Relaxed structures: Pb4SSe2Te

In Pb4SSe2Te, every Pb atom was replaced by Ge, Sn or Hg. Each began in the structure of Pb4SSe2Te, and the atoms and the lattice relaxed within its symmetry.

Pb4SSe2Te (P4mm), relaxed in PBEsol (VASP):
{"group": "P4mm", "cell": {"a": 4.349, "c": 12.374}, "sites": [["Pb", "1a", 0, 0, 0.2472], ["Pb", "1a", 0, 0, 0.7294], ["Pb", "1b", 0.5, 0.5, 0.0089], ["Pb", "1b", 0.5, 0.5, 0.4932], ["S", "1a", 0, 0, 0.5005], ["Se", "1a", 0, 0, 0.0085], ["Se", "1b", 0.5, 0.5, 0.2558], ["Te", "1b", 0.5, 0.5, 0.7565]]}

Pb4SSe2Te (P4mm), relaxed in r2SCAN (GPAW):
{"group": "P4mm", "cell": {"a": 4.397, "c": 12.603}, "sites": [["Pb", "1a", 0, 0, 0.2453], ["Pb", "1a", 0, 0, 0.7248], ["Pb", "1b", 0.5, 0.5, 0.0071], ["Pb", "1b", 0.5, 0.5, 0.4905], ["S", "1a", 0, 0, 0.5021], ["Se", "1a", 0, 0, 0.0138], ["Se", "1b", 0.5, 0.5, 0.2581], ["Te", "1b", 0.5, 0.5, 0.7583]]}

Pb4SSe2Te (P4mm), relaxed in LDA (SIESTA):
{"group": "P4mm", "cell": {"a": 4.336, "c": 12.271}, "sites": [["Pb", "1a", 0, 0, 0.2501], ["Pb", "1a", 0, 0, 0.7351], ["Pb", "1b", 0.5, 0.5, 0.0081], ["Pb", "1b", 0.5, 0.5, 0.4941], ["S", "1a", 0, 0, 0.4995], ["Se", "1a", 0, 0, 0.0046], ["Se", "1b", 0.5, 0.5, 0.254], ["Te", "1b", 0.5, 0.5, 0.7544]]}

Ge4SSe2Te (P4mm), unstable to distortion according to a learned potential, relaxed in r2SCAN (GPAW):
{"group": "P4mm", "cell": {"a": 4.018, "c": 11.582}, "sites": [["Ge", "1a", 0, 0, 0.2403], ["Ge", "1a", 0, 0, 0.7187], ["Ge", "1b", 0.5, 0.5, 0.4853], ["Ge", "1b", 0.5, 0.5, 0.9992], ["S", "1a", 0, 0, 0.5099], ["Se", "1a", 0, 0, 0.02], ["Se", "1b", 0.5, 0.5, 0.2652], ["Te", "1b", 0.5, 0.5, 0.7614]]}

Ge4SSe2Te (P4mm), unstable to distortion according to a learned potential, relaxed in LDA (SIESTA):
{"group": "P4mm", "cell": {"a": 3.983, "c": 11.413}, "sites": [["Ge", "1a", 0, 0, 0.2452], ["Ge", "1a", 0, 0, 0.7218], ["Ge", "1b", 0.5, 0.5, 0.0038], ["Ge", "1b", 0.5, 0.5, 0.4895], ["S", "1a", 0, 0, 0.5047], ["Se", "1a", 0, 0, 0.0153], ["Se", "1b", 0.5, 0.5, 0.2607], ["Te", "1b", 0.5, 0.5, 0.759]]}

Sn4SSe2Te (P4mm), unstable to distortion according to a learned potential, relaxed in r2SCAN (GPAW):
{"group": "P4mm", "cell": {"a": 4.294, "c": 12.313}, "sites": [["S", "1a", 0, 0, 0.507], ["Se", "1a", 0, 0, 0.0169], ["Se", "1b", 0.5, 0.5, 0.259], ["Sn", "1a", 0, 0, 0.2428], ["Sn", "1a", 0, 0, 0.7226], ["Sn", "1b", 0.5, 0.5, 0.0049], ["Sn", "1b", 0.5, 0.5, 0.4885], ["Te", "1b", 0.5, 0.5, 0.7582]]}

Sn4SSe2Te (P4mm), unstable to distortion according to a learned potential, relaxed in LDA (SIESTA):
{"group": "P4mm", "cell": {"a": 4.241, "c": 12.039}, "sites": [["S", "1a", 0, 0, 0.5028], ["Se", "1a", 0, 0, 0.0091], ["Se", "1b", 0.5, 0.5, 0.2547], ["Sn", "1a", 0, 0, 0.2483], ["Sn", "1a", 0, 0, 0.7298], ["Sn", "1b", 0.5, 0.5, 0.0075], ["Sn", "1b", 0.5, 0.5, 0.4928], ["Te", "1b", 0.5, 0.5, 0.755]]}

Hg4SSe2Te (P4mm), unstable to distortion according to a learned potential, relaxed in r2SCAN (GPAW):
{"group": "P4mm", "cell": {"a": 4.099, "c": 11.68}, "sites": [["Hg", "1a", 0, 0, 0.2568], ["Hg", "1a", 0, 0, 0.7338], ["Hg", "1b", 0.5, 0.5, 0.0119], ["Hg", "1b", 0.5, 0.5, 0.4916], ["S", "1a", 0, 0, 0.4874], ["Se", "1a", 0, 0, 0.0155], ["Se", "1b", 0.5, 0.5, 0.2571], ["Te", "1b", 0.5, 0.5, 0.746]]}

Hg4SSe2Te (P4mm), unstable to distortion according to a learned potential, relaxed in LDA (SIESTA):
{"group": "P4mm", "cell": {"a": 4.009, "c": 11.367}, "sites": [["Hg", "1a", 0, 0, 0.2554], ["Hg", "1a", 0, 0, 0.7345], ["Hg", "1b", 0.5, 0.5, 0.0109], ["Hg", "1b", 0.5, 0.5, 0.4938], ["S", "1a", 0, 0, 0.4912], ["Se", "1a", 0, 0, 0.0095], ["Se", "1b", 0.5, 0.5, 0.2547], ["Te", "1b", 0.5, 0.5, 0.75]]}

Sn4SSe2Te (P4mm), held on the lattice of Pb4SSe2Te, relaxed in PBEsol (VASP):
{"group": "P4mm", "cell": {"a": 4.342, "c": 12.42}, "sites": [["S", "1a", 0, 0, 0.5055], ["Se", "1a", 0, 0, 0.0186], ["Se", "1b", 0.5, 0.5, 0.259], ["Sn", "1a", 0, 0, 0.2436], ["Sn", "1a", 0, 0, 0.7202], ["Sn", "1b", 0.5, 0.5, 0.0066], ["Sn", "1b", 0.5, 0.5, 0.4884], ["Te", "1b", 0.5, 0.5, 0.7582]]}

Sn4SSe2Te (P4mm), held on the lattice of Pb4SSe2Te, relaxed in r2SCAN (GPAW):
{"group": "P4mm", "cell": {"a": 4.392, "c": 12.648}, "sites": [["S", "1a", 0, 0, 0.5089], ["Se", "1a", 0, 0, 0.0222], ["Se", "1b", 0.5, 0.5, 0.2646], ["Sn", "1a", 0, 0, 0.2406], ["Sn", "1a", 0, 0, 0.7176], ["Sn", "1b", 0.5, 0.5, 0.0001], ["Sn", "1b", 0.5, 0.5, 0.4841], ["Te", "1b", 0.5, 0.5, 0.762]]}

Sn4SSe2Te (P4mm), held on the lattice of Pb4SSe2Te, relaxed in LDA (SIESTA):
{"group": "P4mm", "cell": {"a": 4.329, "c": 12.322}, "sites": [["S", "1a", 0, 0, 0.5046], ["Se", "1a", 0, 0, 0.0153], ["Se", "1b", 0.5, 0.5, 0.2577], ["Sn", "1a", 0, 0, 0.2454], ["Sn", "1a", 0, 0, 0.7238], ["Sn", "1b", 0.5, 0.5, 0.006], ["Sn", "1b", 0.5, 0.5, 0.49], ["Te", "1b", 0.5, 0.5, 0.7572]]}
